Hf5Ag (P4/mmm)

This crystal was built from Zr5Zn (P4/mmm) by replacing Zn by Hg, then replacing Zr by Hf, then replacing Hg by Ag.

How was it computed?
Structure relaxed by r2SCAN in our DFT code. Relaxed separately: the hybrid HSE06 (our DFT code), PBEsol (our DFT code) and the machine-learned potential MACE-MPA-0.

Computing times, on virtual CPUs of a shared AMD EPYC server
Method | k-points | One run
r2SCAN (our DFT code) | 11×11×3 | 42 s on 1 CPU
r2SCAN (VASP) | 11×11×3 | not given
PBEsol (our DFT code) | 11×11×3 | 29 s on 1 CPU
TM (VASP) | 11×11×3 | not given
MS2 (VASP) | 11×11×3 | not given
HISS (our DFT code) | 9×9×3 | 35 s on 6 CPUs
HSE06 (our DFT code) | 9×9×3 | 31 s on 6 CPUs
MACE-MPA-0 | n/a | under 1 s on 1 CPU
One run is the wall time to compute the 6-atom cell from scratch, at fixed geometry with those k-points, plus any analysis of its bands, orbitals and charges, which differs between methods.

HSE06 tends to make a metal's bands too wide and its moments too large, so a GGA is often nearer to measurement. The density of states is a broadened average over interpolated bands, and can be 20% or more from the value at the Fermi level itself.

Where are the atoms?
data_Hf5Ag
_symmetry_space_group_name_H-M 'P4/mmm'
_symmetry_Int_Tables_number 123
_cell_length_a 3.164
_cell_length_b 3.164
_cell_length_c 12.835
_cell_angle_alpha 90
_cell_angle_beta 90
_cell_angle_gamma 90
loop_
_atom_site_label
_atom_site_fract_x
_atom_site_fract_y
_atom_site_fract_z
Ag1 0.5 0.5 0.5
Hf1 0 0 0
Hf2 0 0 0.3436
Hf3 0.5 0.5 0.1771

What does the calculation predict?
Property | r2SCAN | HSE06 | PBEsol | MACE-MPA-0
Formation energy (eV/atom) | 0.005 | 0.019 | −0.024 | −0.007
Volume per atom (Å³) | 21.42 | 21.91 | 20.67 | 21.41
Bulk modulus (GPa) | n/a | 107 | 114 | 113
Density of states at E_F (states/eV per atom) | 0.97 | 0.73 | 1.03 | n/a
Shear modulus (GPa) | n/a | 60 | 53 | 40
Debye temperature from elasticity (K) | n/a | 258 | 241 | 212
Highest phonon at Γ (cm⁻¹) | 144 | 145 | 148 | 127

It has no band gap in r2SCAN, and the states at the Fermi level are mainly Hf d. It has none in HISS or HSE06 either.

What is known of its stability?
At 0 K, r2SCAN finds no imaginary vibration at the zone centre.